Computed properties of V5Os (Cmmm)

This crystal was built from V5Ru (Cmmm) by replacing Ru by Os.

The geometry is from r2SCAN (our DFT code, 500 eV cutoff) under symmetry constraints. Values from the hybrid HSE06 (our DFT code), PBEsol (our DFT code) and the hybrid HSE03+SOC (our DFT code) follow a separate relaxation.

Computing times, on virtual CPUs of a shared AMD EPYC server
Method | k-points | One run
r2SCAN (our DFT code) | 11×11×10 | 80 s on 1 CPU
PBEsol (our DFT code) | 11×11×10 | 54 s on 1 CPU
TPSS (VASP) | 11×11×10 | not given
HSE06 (our DFT code) | 9×9×8 | 57 s on 6 CPUs
HSE03+SOC (our DFT code) | 9×9×8 | 2.9 min on 16 CPUs
RPA@r2SCAN (VASP) | n/a | not given
One run is the wall time to compute the 6-atom cell from scratch, at fixed geometry with those k-points, plus any analysis of its bands, orbitals and charges, which differs between methods. The RPA's time for a cell covers about twenty starts of its program, on the primitive cell and several k-meshes, which count as one run.

HSE06 tends to make a metal's bands too wide and its moments too large, so a GGA is often nearer to measurement. HSE03+SOC tends to make a metal's bands too wide and its moments too large, so a GGA is often nearer to measurement. HSE03 is the screened hybrid HSE with about the range that was first printed for it, which is shorter than HSE06's. The density of states is a broadened average over interpolated bands, and can be 20% or more from the value at the Fermi level itself.

The crystal is orthorhombic (Cmmm). Its primitive cell in fractional coordinates:
a, b, c = 4.948, 4.948, 4.187 Å; α, β, γ = 90°, 90°, 129.27°
V 0 0 0
V 0.6673 0.3327 0
V 0.3327 0.6673 0
V 0.8356 0.1644 0.5
V 0.1644 0.8356 0.5
Os 0.5 0.5 0.5

Formation energy (eV/atom): r2SCAN gives −0.305, HSE06 gives −0.351, PBEsol gives −0.268
Volume per atom (Å³): r2SCAN gives 13.22, HSE06 gives 13.04, PBEsol gives 12.96, HSE03+SOC gives 13.06
Bulk modulus (GPa): PBEsol gives 240
Density of states at E_F (states/eV per atom): r2SCAN gives 0.99, HSE06 gives 0.71, PBEsol gives 0.97, HSE03+SOC gives 0.80
Shear modulus (GPa): PBEsol gives 78
Debye temperature from elasticity (K): PBEsol gives 408
Highest phonon at Γ (cm⁻¹): r2SCAN gives 315, HSE06 gives 329, PBEsol gives 317

It has no band gap in r2SCAN, and the states at the Fermi level are mainly V d. It has none in HSE06 or HSE03+SOC either.

At 0 K, r2SCAN finds no imaginary vibration at the zone centre. The RPA's numerical error is about 5 meV per atom in a crystal with a clear gap and 15 in one without, or at times three times that, so it doesn't resolve smaller differences. In RPA@r2SCAN (VASP), at the r2SCAN geometry, this crystal's formation energy from the elements is −0.273 eV/atom.